Relaxed structures: AgCu9

Films of AgCu9 with (100) faces were cut to different thicknesses. Each has the bulk's composition, and bare surfaces. Indices refer to the conventional cell of the ordered crystal (C2/m). On the cubic axes of the simpler crystal in which Cu and Ag aren't told apart, (100) is of the type {210}. The in-plane lattice was held at the bulk's, and all atoms relaxed.

AgCu9 (C2/m), relaxed in PBEsol:
{"group": "C2/m", "cell": {"a": 8.098, "b": 3.623, "c": 8.098, "beta": 90.29}, "sites": [["Ag", "2d", 0, 0.5, 0.5], ["Cu", "2a", 0, 0, 0], ["Cu", "4i", 0.0975, 0.5, 0.1911], ["Cu", "4i", 0.1067, 0, 0.7105], ["Cu", "4i", 0.1996, 0, 0.3899], ["Cu", "4i", 0.2019, 0.5, 0.9028]]}

The (100) surface of AgCu9 (C2/m), 4.0 Å film, relaxed in r2SCAN:
10
Lattice="8.1369 0 0 0 3.6415 0 0 0 16.27" pbc="T T F"
Cu 3.112 1.821 6.612
Cu 7.355 0 6.693
Cu 1.596 0 7.298
Cu 5.818 1.821 7.317
Ag 4.089 0 8.135
Cu 0.021 1.821 8.135
Cu 6.583 0 8.973
Cu 2.361 1.821 8.953
Cu 0.824 0 9.577
Cu 5.066 1.821 9.658

The (100) surface of AgCu9 (C2/m), 4.0 Å film, relaxed in PBEsol:
10
Lattice="8.0981 0 0 0 3.6227 0 0 0 16.27" pbc="T T F"
Cu 3.115 1.811 6.616
Cu 7.317 0 6.697
Cu 1.592 0 7.297
Cu 5.78 1.811 7.319
Ag 4.07 0 8.135
Cu 0.021 1.811 8.135
Cu 6.548 0 8.973
Cu 2.359 1.811 8.951
Cu 0.823 0 9.573
Cu 5.025 1.811 9.654

The (100) surface of AgCu9 (C2/m), 8.1 Å film, relaxed in r2SCAN:
20
Lattice="8.1369 0 0 0 3.6415 0 0 0 20.3191" pbc="T T F"
Cu 2.896 1.821 6.582
Cu 7.335 0 6.713
Cu 1.532 0 7.394
Cu 5.848 1.821 7.37
Ag 4.119 0 7.925
Cu 0.055 1.821 8.128
Cu 6.557 0 8.993
Cu 2.414 1.821 8.986
Cu 0.824 0 9.788
Cu 4.918 1.821 9.783
Cu 3.282 0 10.536
Cu 7.376 1.821 10.531
Cu 5.785 0 11.333
Cu 1.642 1.821 11.326
Cu 0.007 0 12.192
Ag 4.08 1.821 12.394
Cu 2.352 0 12.949
Cu 6.668 1.821 12.926
Cu 0.865 1.821 13.606
Cu 5.303 0 13.737

The (100) surface of AgCu9 (C2/m), 8.1 Å film, relaxed in PBEsol:
20
Lattice="8.0981 0 0 0 3.6227 0 0 0 20.3191" pbc="T T F"
Cu 2.933 1.811 6.599
Cu 7.301 0 6.72
Cu 1.536 0 7.395
Cu 5.806 1.811 7.369
Ag 4.1 0 7.961
Cu 0.051 1.811 8.135
Cu 6.528 0 8.994
Cu 2.404 1.811 8.988
Cu 0.821 0 9.785
Cu 4.898 1.811 9.782
Cu 3.263 0 10.537
Cu 7.34 1.811 10.534
Cu 5.756 0 11.331
Cu 1.633 1.811 11.325
Cu 0.011 0 12.184
Ag 4.061 1.811 12.358
Cu 6.624 1.811 12.924
Cu 2.355 0 12.95
Cu 0.859 1.811 13.599
Cu 5.228 0 13.72

The (100) surface of AgCu9 (C2/m), 12.1 Å film, relaxed in r2SCAN:
30
Lattice="8.1369 0 0 0 3.6415 0 0 0 24.3682" pbc="T T F"
Cu 2.89 1.821 6.574
Cu 7.376 0 6.715
Cu 5.886 1.821 7.347
Cu 1.554 0 7.426
Ag 4.145 0 7.894
Cu 0.065 1.821 8.165
Cu 6.586 0 8.993
Cu 2.43 1.821 8.99
Cu 4.957 1.821 9.719
Cu 0.827 0 9.81
Cu 3.257 0 10.501
Cu 7.364 1.821 10.585
Cu 5.808 0 11.343
Cu 1.612 1.821 11.361
Cu 0.042 0 12.184
Ag 4.11 1.821 12.184
Cu 2.412 0 13.025
Cu 6.609 1.821 13.007
Cu 0.857 1.821 13.783
Cu 4.963 0 13.867
Cu 7.393 0 14.559
Cu 3.264 1.821 14.649
Cu 1.635 0 15.376
Cu 5.791 1.821 15.378
Cu 0.018 1.821 16.203
Ag 4.076 0 16.474
Cu 6.666 0 16.942
Cu 2.334 1.821 17.021
Cu 0.845 0 17.653
Cu 5.33 1.821 17.794

The (100) surface of AgCu9 (C2/m), 12.1 Å film, relaxed in PBEsol:
30
Lattice="8.0981 0 0 0 3.6227 0 0 0 24.3682" pbc="T T F"
Cu 2.911 1.811 6.596
Cu 7.323 0 6.723
Cu 1.541 0 7.426
Cu 5.827 1.811 7.351
Ag 4.109 0 7.939
Cu 0.048 1.811 8.169
Cu 6.542 0 8.997
Cu 2.405 1.811 8.997
Cu 4.925 1.811 9.73
Cu 0.815 0 9.809
Cu 3.234 0 10.513
Cu 7.325 1.811 10.586
Cu 5.774 0 11.345
Cu 1.603 1.811 11.367
Cu 0.042 0 12.184
Ag 4.091 1.811 12.184
Cu 2.407 0 13.023
Cu 6.579 1.811 13.001
Cu 0.856 1.811 13.783
Cu 4.947 0 13.855
Cu 7.366 0 14.559
Cu 3.257 1.811 14.638
Cu 1.639 0 15.371
Cu 5.777 1.811 15.371
Cu 0.035 1.811 16.199
Ag 4.072 0 16.429
Cu 6.64 0 16.942
Cu 2.355 1.811 17.017
Cu 0.858 0 17.645
Cu 5.27 1.811 17.773

The (100) surface of AgCu9 (C2/m), 16.2 Å film, relaxed in r2SCAN:
40
Lattice="8.1369 0 0 0 3.6415 0 0 0 28.4172" pbc="T T F"
Cu 2.855 1.821 6.569
Cu 7.356 0 6.686
Cu 5.864 1.821 7.323
Cu 1.526 0 7.431
Ag 4.124 0 7.876
Cu 0.042 1.821 8.147
Cu 6.57 0 8.963
Cu 2.406 1.821 8.985
Cu 4.944 1.821 9.701
Cu 0.805 0 9.82
Cu 3.244 0 10.485
Cu 7.356 1.821 10.569
Cu 5.809 0 11.318
Cu 1.6 1.821 11.37
Cu 0.029 0 12.209
Ag 4.106 1.821 12.165
Cu 2.406 0 13.027
Cu 6.622 1.821 13
Cu 5.011 0 13.8
Cu 0.848 1.821 13.797
Cu 7.394 0 14.621
Cu 3.231 1.821 14.618
Cu 1.62 0 15.418
Cu 5.835 1.821 15.391
Cu 0.076 1.821 16.208
Ag 4.135 0 16.252
Cu 6.641 0 17.047
Cu 2.433 1.821 17.1
Cu 0.886 0 17.848
Cu 4.998 1.821 17.932
Cu 7.437 1.821 18.597
Cu 3.297 0 18.716
Cu 5.836 0 19.432
Cu 1.672 1.821 19.454
Cu 0.062 0 20.271
Ag 4.118 1.821 20.541
Cu 6.715 1.821 20.987
Cu 2.378 0 21.094
Cu 0.886 1.821 21.731
Cu 5.386 0 21.849

The (100) surface of AgCu9 (C2/m), 16.2 Å film, relaxed in PBEsol:
40
Lattice="8.0981 0 0 0 3.6227 0 0 0 28.4172" pbc="T T F"
Cu 2.878 1.811 6.6
Cu 7.301 0 6.708
Cu 5.803 1.811 7.341
Cu 1.513 0 7.439
Ag 4.087 0 7.932
Cu 0.024 1.811 8.162
Cu 6.524 0 8.98
Cu 2.381 1.811 9
Cu 4.909 1.811 9.724
Cu 0.792 0 9.826
Cu 3.218 0 10.507
Cu 7.313 1.811 10.579
Cu 5.769 0 11.33
Cu 1.588 1.811 11.38
Cu 0.025 0 12.211
Ag 4.081 1.811 12.175
Cu 2.396 0 13.03
Cu 6.584 1.811 13.001
Cu 4.981 0 13.8
Cu 0.843 1.811 13.8
Cu 7.36 0 14.618
Cu 3.221 1.811 14.617
Cu 1.618 0 15.416
Cu 5.807 1.811 15.387
Ag 4.121 0 16.242
Cu 0.079 1.811 16.206
Cu 6.614 0 17.037
Cu 2.433 1.811 17.087
Cu 0.889 0 17.838
Cu 4.984 1.811 17.91
Cu 7.41 1.811 18.592
Cu 3.294 0 18.694
Cu 5.822 0 19.417
Cu 1.679 1.811 19.437
Cu 0.08 0 20.255
Ag 4.115 1.811 20.485
Cu 6.689 1.811 20.979
Cu 2.4 0 21.076
Cu 0.901 1.811 21.709
Cu 5.324 0 21.817
